Relaxed structures: Nb2C

The amount of N in strained Nb2C was varied, by putting it in place of one C atom in cells of 27 and 12 atoms. In each cell the atoms and the lattice normal to the strained plane relaxed.

N substituting for C in Nb2C (P-3m1), under -1% of biaxial strain in the (0001) plane, 11.1% N, relaxed in PBEsol:
{"group": "R-3m", "cell": {"a": 9.237, "c": 14.895}, "sites": [["C", "6c", 0, 0, 0.3335], ["C", "18f", 0, 0.3333, 0], ["N", "3a", 0, 0, 0], ["Nb", "18h", 0.1108, 0.5554, 0.0837], ["Nb", "18h", 0.1108, 0.2216, 0.083], ["Nb", "18h", 0.1109, 0.2218, 0.7503]]}

N substituting for C in Nb2C (P-3m1), under -1% of biaxial strain in the (0001) plane, 25% N, relaxed in PBEsol:
{"group": "C2/m", "cell": {"a": 9.892, "b": 6.158, "c": 7.272, "beta": 132.83}, "sites": [["C", "2b", 0, 0.5, 0], ["C", "4f", 0.25, 0.25, 0.5], ["N", "2a", 0, 0, 0], ["Nb", "4i", 0.0411, 0.5, 0.3334], ["Nb", "4i", 0.0414, 0, 0.3334], ["Nb", "8j", 0.2077, 0.2498, 0.1662]]}
